Crystal record: V2FePt5 (P-4m2)

V2FePt5 was derived from VNi3 (I4/mmm) by replacing 83.3% of the Ni by Cu in an ordered pattern, then replacing Ni by Fe, then replacing Cu by Pt.

Structure relaxed by PBEsol in the program VASP. Relaxed separately: the machine-learned potential MACE-MPA-0.

Computing times, on virtual CPUs of a shared Intel Xeon server
Method | k-points | One run
PBEsol (VASP) | 10×10×7 | not given
MACE-MPA-0 | n/a | under 1 s on 1 CPU
PBEsol+DMFT (w2dynamics) | 12×12×6 | 16 min on 8 CPUs
One run is the wall time to compute the 8-atom cell from scratch, at fixed geometry with those k-points, plus any analysis of its bands, orbitals and charges, which differs between methods. DMFT's k-points and times are for primitive cells, which can have fewer atoms, and one run covers its bands and all the iterations of its loop.

The cell's proportions changed by 38% as it relaxed. The spins were started parallel, and another order may lie lower.

data_V2FePt5
_symmetry_space_group_name_H-M 'P-4m2'
_symmetry_Int_Tables_number 115
_cell_length_a 3.806
_cell_length_b 3.806
_cell_length_c 7.729
_cell_angle_alpha 90
_cell_angle_beta 90
_cell_angle_gamma 90
loop_
_atom_site_label
_atom_site_fract_x
_atom_site_fract_y
_atom_site_fract_z
V1 0 0.5 0.2524
Pt1 0.5 0 0.2595
Pt2 0.5 0.5 0.5
Pt3 0 0 0
Pt4 0.5 0.5 0
Fe1 0 0 0.5

Property | Method and value
Formation energy (eV/atom) | MACE-MPA-0 gives −0.443
Volume per atom (Å³) | MACE-MPA-0 gives 14.54
Bulk modulus (GPa) | MACE-MPA-0 gives 232

OptPBE-vdW in the program VASP has no result, as it relaxes the parent to another structure. r2SCAN in the program VASP has no result, as it relaxes the parent to another structure. Dynamical mean-field theory (PBEsol+DMFT in w2dynamics; U = 6.6 eV and J = 0.82 eV on Fe d; U = 4.9 eV and J = 0.64 eV on V d) describes the paramagnet at 600 K. Such results depend on U and J. The paramagnet is a metal whose quasiparticles are damped, so its mass enhancement is rough. It has a mass enhancement of 2.2 and unscreened d moments of up to 1.9 μB.

At 0 K, MACE-MPA-0 finds no imaginary vibration in a supercell of 32 atoms.